Relaxed structures: Mg4Sc5Rh

Films of Mg4Sc5Rh were cut with (110) or (101) faces. Each has the bulk's composition, and bare surfaces. Indices refer to the conventional cell of the ordered crystal (P4/mmm). The in-plane lattice was held at the bulk's, and all atoms relaxed.

Mg4Sc5Rh (P4/mmm), relaxed in PBEsol:
{"group": "P4/mmm", "cell": {"a": 3.249, "c": 20.383}, "sites": [["Mg", "2h", 0.5, 0.5, 0.1062], ["Mg", "2h", 0.5, 0.5, 0.3161], ["Rh", "1d", 0.5, 0.5, 0.5], ["Sc", "1a", 0, 0, 0], ["Sc", "2g", 0, 0, 0.2126], ["Sc", "2g", 0, 0, 0.4251]]}

Mg4Sc5Rh (P4/mmm), relaxed in r2SCAN+rVV10:
{"group": "P4/mmm", "cell": {"a": 3.272, "c": 20.473}, "sites": [["Mg", "2h", 0.5, 0.5, 0.1066], ["Mg", "2h", 0.5, 0.5, 0.317], ["Rh", "1d", 0.5, 0.5, 0.5], ["Sc", "1a", 0, 0, 0], ["Sc", "2g", 0, 0, 0.2136], ["Sc", "2g", 0, 0, 0.4251]]}

The (110) surface of Mg4Sc5Rh (P4/mmm), 9.2 Å film, relaxed in r2SCAN:
40
Lattice="20.5566 0 0 0 4.637 0 0 0 19.8931" pbc="T T F"
Sc 8.799 2.319 6.449
Sc 11.758 2.319 6.449
Mg 6.544 0 6.515
Mg 14.013 0 6.515
Mg 2.188 0 6.604
Mg 18.369 0 6.604
Sc 0 2.319 6.615
Sc 4.369 2.319 6.556
Sc 16.188 2.319 6.556
Rh 10.278 0 6.707
Mg 6.555 2.319 8.734
Mg 14.002 2.319 8.734
Sc 0 0 8.824
Sc 4.447 0 8.789
Sc 8.747 0 8.78
Sc 11.81 0 8.78
Sc 16.11 0 8.789
Mg 2.223 2.319 8.795
Rh 10.278 2.319 8.774
Mg 18.334 2.319 8.795
Mg 2.223 0 11.098
Rh 10.278 0 11.119
Mg 18.334 0 11.098
Sc 0 2.319 11.069
Sc 4.447 2.319 11.104
Sc 8.747 2.319 11.113
Sc 11.81 2.319 11.113
Sc 16.11 2.319 11.104
Mg 6.555 0 11.159
Mg 14.002 0 11.159
Rh 10.278 2.319 13.186
Sc 0 0 13.278
Sc 4.369 0 13.337
Sc 16.188 0 13.337
Mg 2.188 2.319 13.289
Mg 18.369 2.319 13.289
Sc 8.799 0 13.444
Sc 11.758 0 13.444
Mg 6.544 2.319 13.378
Mg 14.013 2.319 13.378

The (110) surface of Mg4Sc5Rh (P4/mmm), 9.2 Å film, relaxed in PBEsol:
40
Lattice="20.3788 0 0 0 4.5954 0 0 0 19.8931" pbc="T T F"
Mg 6.469 0 6.537
Mg 13.91 0 6.537
Sc 8.72 2.298 6.491
Sc 11.659 2.298 6.491
Mg 2.157 0 6.595
Mg 18.222 0 6.595
Sc 0 2.298 6.633
Sc 4.314 2.298 6.584
Sc 16.065 2.298 6.584
Rh 10.189 0 6.741
Sc 0 0 8.823
Sc 4.376 0 8.792
Sc 8.66 0 8.795
Sc 11.719 0 8.795
Sc 16.003 0 8.792
Mg 2.189 2.298 8.803
Mg 6.471 2.298 8.751
Rh 10.189 2.298 8.786
Mg 13.908 2.298 8.751
Mg 18.19 2.298 8.803
Mg 2.189 0 11.09
Mg 6.471 0 11.142
Rh 10.189 0 11.107
Mg 13.908 0 11.142
Mg 18.19 0 11.09
Sc 0 2.298 11.07
Sc 4.376 2.298 11.101
Sc 8.66 2.298 11.098
Sc 11.719 2.298 11.098
Sc 16.003 2.298 11.101
Rh 10.189 2.298 13.152
Sc 0 0 13.261
Sc 4.314 0 13.309
Sc 16.065 0 13.309
Mg 2.157 2.298 13.298
Mg 18.222 2.298 13.298
Sc 8.72 0 13.402
Sc 11.659 0 13.402
Mg 6.469 2.298 13.356
Mg 13.91 2.298 13.356

The (101) surface of Mg4Sc5Rh (P4/mmm), 9.6 Å film, relaxed in r2SCAN:
30
Lattice="20.8165 0 0 0 3.2789 0 0 0 22.146" pbc="T T F"
Mg 1.154 1.639 6.329
Mg 6.348 1.639 6.769
Sc 12.187 0 7.005
Sc 15.874 0 7.598
Sc 3.604 0 7.732
Sc 19.49 0 7.703
Rh 10.774 1.639 8.358
Sc 8.663 0 8.731
Mg 13.756 1.639 9.105
Mg 1.111 1.639 9.311
Mg 5.646 1.639 9.629
Mg 17.581 1.639 9.561
Sc 11.41 0 10.379
Sc 3.324 0 11.011
Sc 15.428 0 11.135
Sc 19.784 0 11.073
Rh 9.376 1.639 11.073
Sc 7.342 0 11.767
Mg 13.106 1.639 12.517
Mg 1.171 1.639 12.585
Mg 17.641 1.639 12.835
Mg 4.996 1.639 13.041
Sc 10.089 0 13.415
Rh 7.978 1.639 13.788
Sc 15.148 0 14.414
Sc 20.078 0 14.443
Sc 2.878 0 14.549
Sc 6.565 0 15.141
Mg 12.404 1.639 15.377
Mg 17.598 1.639 15.817

The (101) surface of Mg4Sc5Rh (P4/mmm), 9.6 Å film, relaxed in PBEsol:
30
Lattice="20.6362 0 0 0 3.2494 0 0 0 22.146" pbc="T T F"
Mg 1.199 1.625 6.349
Mg 6.266 1.625 6.821
Sc 12.058 0 7.012
Sc 15.755 0 7.608
Sc 19.367 0 7.728
Sc 3.564 0 7.837
Rh 10.667 1.625 8.381
Sc 8.57 0 8.77
Mg 13.634 1.625 9.08
Mg 1.106 1.625 9.349
Mg 17.461 1.625 9.539
Mg 5.57 1.625 9.687
Sc 11.322 0 10.375
Sc 3.274 0 11.07
Sc 15.316 0 11.076
Sc 19.613 0 11.073
Rh 9.295 1.625 11.073
Sc 7.268 0 11.771
Mg 13.02 1.625 12.459
Mg 1.129 1.625 12.607
Mg 17.484 1.625 12.797
Mg 4.956 1.625 13.066
Sc 10.02 0 13.376
Rh 7.922 1.625 13.765
Sc 15.026 0 14.309
Sc 19.859 0 14.418
Sc 2.835 0 14.538
Sc 6.532 0 15.134
Mg 12.324 1.625 15.325
Mg 17.391 1.625 15.797

The (101) surface of Mg4Sc5Rh (P4/mmm), 9.6 Å film, relaxed in r2SCAN+rVV10:
30
Lattice="20.7666 0 0 0 3.2694 0 0 0 22.146" pbc="T T F"
Mg 1.145 1.635 6.327
Mg 6.344 1.635 6.754
Sc 12.16 0 7.007
Sc 15.831 0 7.598
Sc 3.598 0 7.729
Sc 19.438 0 7.717
Rh 10.754 1.635 8.374
Sc 8.645 0 8.733
Mg 13.719 1.635 9.111
Mg 1.113 1.635 9.31
Mg 5.649 1.635 9.612
Mg 17.525 1.635 9.575
Sc 11.389 0 10.391
Sc 3.336 0 10.998
Sc 15.371 0 11.148
Sc 19.737 0 11.073
Rh 9.354 1.635 11.073
Sc 7.318 0 11.755
Mg 13.058 1.635 12.534
Mg 1.182 1.635 12.571
Mg 17.594 1.635 12.836
Mg 4.988 1.635 13.035
Sc 10.062 0 13.413
Rh 7.953 1.635 13.772
Sc 15.109 0 14.417
Sc 20.036 0 14.429
Sc 2.876 0 14.548
Sc 6.547 0 15.139
Mg 12.363 1.635 15.392
Mg 17.562 1.635 15.819
